Relaxed structures: Cu3Sn

In Cu3Sn, one Sn atom in 6 was replaced by Co or Au. All runs used one cell of 24 atoms, in which the atoms and the lattice relaxed.

Co substituting for Sn in Cu3Sn (P63/mmc), 1 in 6, spin-polarized, relaxed in r2SCAN:
{"group": "R32", "cell": {"a": 9.375, "c": 12.894}, "sites": [["Co", "3a", 0, 0, 0], ["Cu", "9d", 0, 0.521, 0], ["Cu", "9e", 0, 0.8172, 0.5], ["Cu", "18f", 0.0011, 0.8324, 0.8362], ["Cu", "18f", 0.0128, 0.5116, 0.6665], ["Sn", "6c", 0, 0, 0.3353], ["Sn", "9e", 0, 0.3335, 0.5]]}

Co substituting for Sn in Cu3Sn (P63/mmc), 1 in 6, spin-polarized, relaxed in PBEsol:
{"group": "R32", "cell": {"a": 9.322, "c": 12.809}, "sites": [["Co", "3a", 0, 0, 0], ["Cu", "9d", 0, 0.522, 0], ["Cu", "9e", 0, 0.8121, 0.5], ["Cu", "18f", 0.0016, 0.8366, 0.8372], ["Cu", "18f", 0.0149, 0.5123, 0.6655], ["Sn", "6c", 0, 0, 0.3373], ["Sn", "9e", 0, 0.3318, 0.5]]}

Co substituting for Sn in Cu3Sn (P63/mmc), 1 in 6, spin-polarized, relaxed in HSE06:
{"group": "R32", "cell": {"a": 9.451, "c": 13.099}, "sites": [["Co", "3a", 0, 0, 0], ["Cu", "9d", 0, 0.5183, 0], ["Cu", "9e", 0, 0.8246, 0.5], ["Cu", "18f", 0.0003, 0.8293, 0.1645], ["Cu", "18f", 0.01, 0.5088, 0.6673], ["Sn", "6c", 0, 0, 0.3331], ["Sn", "9e", 0, 0.3354, 0.5]]}

Co substituting for Sn in Cu3Sn (P63/mmc), 1 in 6, spin-polarized, relaxed in HISS:
{"group": "R32", "cell": {"a": 9.42, "c": 13.075}, "sites": [["Co", "3a", 0, 0, 0], ["Cu", "9d", 0, 0.5172, 0], ["Cu", "9e", 0, 0.8264, 0.5], ["Cu", "18f", 0.0007, 0.8287, 0.1649], ["Cu", "18f", 0.0085, 0.5075, 0.6676], ["Sn", "6c", 0, 0, 0.3327], ["Sn", "9e", 0, 0.3361, 0.5]]}

Au substituting for Sn in Cu3Sn (P63/mmc), 1 in 6, relaxed in r2SCAN:
{"group": "R32", "cell": {"a": 9.458, "c": 12.878}, "sites": [["Au", "3a", 0, 0, 0], ["Cu", "9d", 0, 0.5188, 0], ["Cu", "9e", 0, 0.8228, 0.5], ["Cu", "18f", 0.0005, 0.8244, 0.8342], ["Cu", "18f", 0.0049, 0.5087, 0.6666], ["Sn", "6c", 0, 0, 0.3327], ["Sn", "9e", 0, 0.3334, 0.5]]}

Au substituting for Sn in Cu3Sn (P63/mmc), 1 in 6, relaxed in PBEsol:
{"group": "R32", "cell": {"a": 9.406, "c": 12.818}, "sites": [["Au", "3a", 0, 0, 0], ["Cu", "9d", 0, 0.518, 0], ["Cu", "9e", 0, 0.8221, 0.5], ["Cu", "18f", 0.0006, 0.8255, 0.8343], ["Cu", "18f", 0.0048, 0.5087, 0.6664], ["Sn", "6c", 0, 0, 0.3333], ["Sn", "9e", 0, 0.3331, 0.5]]}

Au substituting for Sn in Cu3Sn (P63/mmc), 1 in 6, relaxed in HSE06:
{"group": "R32", "cell": {"a": 9.521, "c": 13.074}, "sites": [["Au", "3a", 0, 0, 0], ["Cu", "9d", 0, 0.5169, 0], ["Cu", "9e", 0, 0.8252, 0.5], ["Cu", "18f", 0.0001, 0.8255, 0.8342], ["Cu", "18f", 0.0042, 0.5065, 0.6669], ["Sn", "6c", 0, 0, 0.3327], ["Sn", "9e", 0, 0.334, 0.5]]}

Au substituting for Sn in Cu3Sn (P63/mmc), 1 in 6, relaxed in HISS:
{"group": "R32", "cell": {"a": 9.486, "c": 13.059}, "sites": [["Au", "3a", 0, 0, 0], ["Cu", "9d", 0, 0.5157, 0], ["Cu", "9e", 0, 0.827, 0.5], ["Cu", "18f", 0.0004, 0.8255, 0.166], ["Cu", "18f", 0.0033, 0.5053, 0.6672], ["Sn", "6c", 0, 0, 0.3324], ["Sn", "9e", 0, 0.3347, 0.5]]}
